Relaxed structures: Be2Zn6S6TeSe

In Be2Zn6S6TeSe, one S atom in 12 (site 4 of 6) was replaced by P or Bi. All runs used one cell of 32 atoms, in which the atoms and the lattice relaxed.

P substituting for S (site 4 of 6) in Be2Zn6S6TeSe (Pm), 1 in 12, relaxed in PBEsol (GPAW):
32
Lattice="-3.7053 6.6101 0.0309 3.7053 6.6101 0.0309 0 -4.4657 -12.6136" pbc="T T T"
Te -0.005 -0.038 -11.606
Se 1.853 3.246 -11.556
Se -1.853 3.257 -11.568
Te 0.005 6.573 -11.575
Be -1.853 3.296 -9.271
Be 1.853 3.281 -9.279
Be 0.006 -0.05 -9.158
Be -0.006 6.56 -9.127
S -0.01 -2.256 -8.711
S -1.853 1.065 -8.66
S 1.853 1.086 -8.683
S 0.01 4.354 -8.68
Zn -3.654 4.38 -6.304
Zn -0.051 4.38 -6.304
Zn -1.853 7.613 -6.286
Zn 1.853 7.666 -6.272
S 0.011 2.188 -5.566
P -1.853 5.499 -5.5
S 1.853 5.478 -5.516
S -0.011 8.798 -5.535
Zn -0.01 2.168 -3.276
Zn -1.853 5.513 -3.235
Zn 1.853 5.519 -3.198
Zn 0.01 8.779 -3.245
S 1.853 3.296 -2.457
S -0.002 0.028 -2.377
S -1.853 3.292 -2.43
S 0.002 6.639 -2.346
Zn 1.853 9.737 -0.165
Zn -1.853 9.761 -0.175
Zn -0.004 0.106 -0.109
Zn 0.004 6.716 -0.078

Bi substituting for S (site 4 of 6) in Be2Zn6S6TeSe (Pm), 1 in 12, spin-polarized, relaxed in PBEsol (GPAW):
32
Lattice="-3.7821 6.634 0.0117 3.7821 6.634 0.0117 0 -4.4453 -12.7002" pbc="T T T"
Te -0.003 -0.016 -11.721
Se -1.891 3.307 -11.689
Se 1.891 3.287 -11.672
Te 0.003 6.618 -11.71
Be 1.891 3.31 -9.46
Be -1.891 3.312 -9.416
Be -0.006 -0.017 -9.303
Be 0.006 6.617 -9.291
S -0.031 -2.255 -8.851
S -1.891 1.093 -8.752
S 1.891 1.141 -8.827
S 0.031 4.379 -8.839
Zn 1.891 1.253 -6.513
Zn 0.126 4.317 -6.515
Zn 3.656 4.317 -6.515
Zn -1.891 1.085 -6.404
S -0.01 2.198 -5.593
S 1.891 5.522 -5.565
S 0.01 8.832 -5.582
Bi -1.891 5.536 -5.479
Zn 0.001 2.199 -3.26
Zn 1.891 5.533 -3.194
Zn -0.001 8.833 -3.248
Zn -1.891 5.532 -2.918
S 1.891 3.306 -2.466
S -1.891 3.256 -2.385
S -0.042 0.052 -2.33
S 0.042 6.686 -2.318
Zn -1.891 9.839 -0.159
Zn 1.891 9.796 -0.112
Zn -0.013 0.104 -0.044
Zn 0.013 6.738 -0.032
